Relaxed structures: ZrSiS

The amount of Ga in ZrSiS was varied, by putting it in place of one Si atom in cells of 24 and 12 atoms. In each cell the atoms and the lattice relaxed.

ZrSiS (P4/nmm), relaxed in r2SCAN+D3(BJ):
{"group": "P4/nmm", "origin": 2, "cell": {"a": 3.539, "c": 8.058}, "sites": [["S", "2c", 0.25, 0.25, 0.378], ["Si", "2a", 0.25, 0.75, 0], ["Zr", "2c", 0.25, 0.25, 0.7304]]}

Ga substituting for Si in ZrSiS (P4/nmm), 12.5% Ga, relaxed in r2SCAN:
{"group": "I-4m2", "cell": {"a": 7.124, "c": 16.244}, "sites": [["Ga", "2a", 0, 0, 0], ["S", "8i", 0, 0.2492, 0.689], ["S", "8i", 0, 0.2495, 0.1887], ["Si", "2b", 0, 0, 0.5], ["Si", "4f", 0, 0.5, 0.5005], ["Si", "8g", 0.2495, 0.2495, 0.5], ["Zr", "8i", 0, 0.2504, 0.365], ["Zr", "8i", 0, 0.2521, 0.8639]]}

Ga substituting for Si in ZrSiS (P4/nmm), 12.5% Ga, relaxed in PBEsol:
{"group": "I-4m2", "cell": {"a": 7.057, "c": 16.043}, "sites": [["Ga", "2a", 0, 0, 0], ["S", "8i", 0, 0.2492, 0.6899], ["S", "8i", 0, 0.2494, 0.1896], ["Si", "2b", 0, 0, 0.5], ["Si", "4f", 0, 0.5, 0.5004], ["Si", "8g", 0.2496, 0.2496, 0.5], ["Zr", "8i", 0, 0.2504, 0.3638], ["Zr", "8i", 0, 0.2525, 0.8628]]}

Ga substituting for Si in ZrSiS (P4/nmm), 12.5% Ga, relaxed in r2SCAN+D3(BJ):
{"group": "I-4m2", "cell": {"a": 7.09, "c": 16.14}, "sites": [["Ga", "2a", 0, 0, 0], ["S", "8i", 0, 0.2492, 0.6893], ["S", "8i", 0, 0.2494, 0.1889], ["Si", "2b", 0, 0, 0.5], ["Si", "4f", 0, 0.5, 0.5004], ["Si", "8g", 0.2495, 0.2495, 0.5], ["Zr", "8i", 0, 0.2504, 0.3647], ["Zr", "8i", 0, 0.2521, 0.8636]]}

Ga substituting for Si in ZrSiS (P4/nmm), 25% Ga, relaxed in r2SCAN:
{"group": "I-42m", "cell": {"a": 5.037, "c": 16.317}, "sites": [["Ga", "2a", 0, 0, 0], ["S", "8i", 0.2484, 0.2484, 0.1891], ["Si", "2b", 0, 0, 0.5], ["Si", "4c", 0, 0.5, 0], ["Zr", "8i", 0.2476, 0.2476, 0.3635]]}

Ga substituting for Si in ZrSiS (P4/nmm), 25% Ga, relaxed in PBEsol:
{"group": "I-42m", "cell": {"a": 4.99, "c": 16.115}, "sites": [["Ga", "2a", 0, 0, 0], ["S", "8i", 0.2483, 0.2483, 0.19], ["Si", "2b", 0, 0, 0.5], ["Si", "4c", 0, 0.5, 0], ["Zr", "8i", 0.2474, 0.2474, 0.3626]]}

Ga substituting for Si in ZrSiS (P4/nmm), 25% Ga, relaxed in r2SCAN+D3(BJ):
{"group": "I-42m", "cell": {"a": 5.013, "c": 16.219}, "sites": [["Ga", "2a", 0, 0, 0], ["S", "8i", 0.2484, 0.2484, 0.1893], ["Si", "2b", 0, 0, 0.5], ["Si", "4c", 0, 0.5, 0], ["Zr", "8i", 0.2476, 0.2476, 0.3633]]}
